TaMoPt2 (Pmmm)

This crystal was built from TaMoIr2 (Pmmm) by replacing Ir by Pt.

How was it computed?
We optimised the atoms and lattice with plane-wave r2SCAN in our DFT code, keeping the symmetry. For comparison we relaxed it with PBEsol (our DFT code).

Computing times, on virtual CPUs of a shared Intel Xeon server
Method | k-points | One run
r2SCAN (our DFT code) | 13×9×6 | 70 s on 1 CPU
PBEsol (our DFT code) | 13×9×6 | 53 s on 1 CPU
MS1 (VASP) | 13×9×6 | not given
MS2 (GPAW) | 13×9×6 | not given
HSE06 (our DFT code) | 11×7×5 | 1.9 min on 2 CPUs
PBEsol+DMFT (w2dynamics) | 18×12×8 | not given
One run is the wall time to compute the 4-atom cell from scratch, at fixed geometry with those k-points, plus any analysis of its bands, orbitals and charges, which differs between methods. DMFT's k-points and times are for primitive cells, which can have fewer atoms, and one run covers its bands and all the iterations of its loop.

The plasma energy is the unscreened one, from the bands' slopes on the Fermi surface, which was sampled on a fine grid of its own, and not on the k-mesh. It is not the plasmon's energy, which is shifted by transitions between bands. Among metals that have been measured, Drude fits to optical data mostly come within 10% of such values for simple and noble metals. They are up to about 40% lower for transition metals and their compounds, and lower still for strongly correlated ones. The mean over directions is a root mean square. Spin-orbit coupling can matter with Pt and Ta: in tests on metals with 5d elements, it lowered the plasma energy by 5% typically and 17% at most. The resistivity is only the part that phonons cause in a perfect, ordered crystal, by the Boltzmann equation with harmonic phonons and no thermal expansion. In tests, half of 74 compounds measured 1.1 to 2 times r2SCAN's value, or 1.2 to 2.1 times PBEsol's, in part from their defects. A quarter measured more, carbides often several times as much, and a few about a third less than was computed. Spin-orbit coupling is left out, and can matter with Pt or Ta: in tests with Ta, W, Re, Ir and Pt, leaving it out put the resistivity 4 to 36% low. The mean over directions is the inverse of the mean conductivity, and is near a polycrystal's value.

Where are the atoms?
{"space_group": "Pmmm (No. 47)", "abc_angstrom": [2.762, 4.102, 5.519], "angles": [90, 90, 90], "sites": [["Mo", "1c", 0, 0, 0.5], ["Ta", "1a", 0, 0, 0], ["Pt", "2t", 0.5, 0.5, 0.2538]]}

What does the calculation predict?
Property | r2SCAN | PBEsol
Formation energy (eV/atom) | −0.507 | −0.501
Volume per atom (Å³) | 15.64 | 15.39
Resistivity from phonons at 300 K (mean over directions), in μΩ cm | 27.1 | 23.9
Drude plasma energy (mean over directions), in eV | 5.12 | 5.17

It has no band gap in r2SCAN, and the states at the Fermi level are mainly Mo d and Pt d. It has none in HSE06 either. Dynamical mean-field theory (PBEsol+DMFT in w2dynamics; U = 3.2 eV and J = 0.53 eV on Mo d) describes the paramagnet at 600 K. Such results depend on U and J. The paramagnet is a Fermi liquid. It has a mass enhancement of 1.1 and no large unscreened d moment.

What is known of its stability?
At 0 K, r2SCAN finds no imaginary vibration in a supercell of 120 atoms.